Relaxed structures: TaWS4

Sheets with different numbers of (001) layers were taken from layered TaWS4, stacked as in the bulk. Indices refer to the conventional cell of the ordered crystal (Pm). On the hexagonal axes of the simpler crystal in which Ta and W aren't told apart, (001) is of the type {0001}. Each sheet stands free in vacuum, and its atoms and in-plane lattice relaxed.

TaWS4 (Pm), relaxed in rev-vdW-DF2 (VASP):
{"group": "Pm", "cell": {"a": 5.645, "b": 3.25, "c": 6.328, "beta": 107.39}, "sites": [["S", "1a", 0.576, 0, 0.7416], ["S", "1a", 0.7475, 0, 0.2542], ["S", "1b", 0.0822, 0.5, 0.7368], ["S", "1b", 0.2573, 0.5, 0.2588], ["Ta", "1a", 0.003, 0, 0.9984], ["W", "1b", 0.4966, 0.5, 0.998]]}

A sheet of TaWS4 (Pm), 1 layer, relaxed in r2SCAN+D3(BJ) (VASP):
6
Lattice="3.2601 0 0 0 5.6593 0 0 0 16.1521" pbc="T T F"
S 1.63 0.964 6.515
S 0 3.747 6.547
Ta 0 0.03 8.075
W 1.63 2.81 8.075
S 1.63 0.964 9.635
S 0 3.747 9.603

A sheet of TaWS4 (Pm), 1 layer, relaxed in rev-vdW-DF2 (VASP):
6
Lattice="3.253 0 0 0 5.6465 0 0 0 16.1521" pbc="T T F"
S 1.626 0.963 6.5
S 0 3.739 6.527
Ta 0 0.023 8.075
W 1.626 2.808 8.075
S 1.626 0.963 9.65
S 0 3.739 9.622

A sheet of TaWS4 (Pm), 2 layers, relaxed in r2SCAN+D3(BJ) (VASP):
12
Lattice="3.2563 0 0 0 5.6531 0 0 0 22.1913" pbc="T T F"
S 1.628 0.966 6.489
S 0 3.745 6.523
Ta 0 0.031 8.051
W 1.628 2.809 8.055
S 1.628 0.964 9.611
S 0 3.748 9.579
S 1.628 2.857 12.578
S 0 5.64 12.611
Ta 0 1.925 14.136
W 1.628 4.701 14.134
S 1.628 2.858 15.701
S 0 5.638 15.666

A sheet of TaWS4 (Pm), 2 layers, relaxed in rev-vdW-DF2 (VASP):
12
Lattice="3.2512 0 0 0 5.6439 0 0 0 22.1913" pbc="T T F"
S 1.626 0.969 6.491
S 0 3.741 6.519
Ta 0 0.026 8.067
W 1.626 2.812 8.073
S 1.626 0.966 9.643
S 0 3.745 9.617
S 1.626 2.851 12.546
S 0 5.629 12.573
Ta 0 1.911 14.119
W 1.626 4.696 14.117
S 1.626 2.853 15.7
S 0 5.626 15.67
